Relaxed structures: NbAlC

In NbAlC, every Al atom was replaced by Si or W. Each began in the structure of NbAlC, and the atoms and the lattice relaxed within its symmetry.

NbSiC (P4/nmm), relaxed in r2SCAN (VASP):
{"group": "P4/nmm", "origin": 2, "cell": {"a": 3.254, "c": 6.724}, "sites": [["C", "2c", 0.25, 0.25, 0.151], ["Nb", "2c", 0.25, 0.25, 0.8296], ["Si", "2c", 0.25, 0.25, 0.4292]]}

NbSiC (P4/nmm), relaxed in PBEsol (VASP):
{"group": "P4/nmm", "origin": 2, "cell": {"a": 3.21, "c": 6.897}, "sites": [["C", "2c", 0.25, 0.25, 0.1565], ["Nb", "2c", 0.25, 0.25, 0.8484], ["Si", "2c", 0.25, 0.25, 0.4309]]}

NbWC (P4/nmm), relaxed in PBEsol (VASP):
{"group": "P4/nmm", "origin": 2, "cell": {"a": 3.185, "c": 7.617}, "sites": [["C", "2c", 0.25, 0.25, 0.14], ["Nb", "2c", 0.25, 0.25, 0.8594], ["W", "2c", 0.25, 0.25, 0.4118]]}
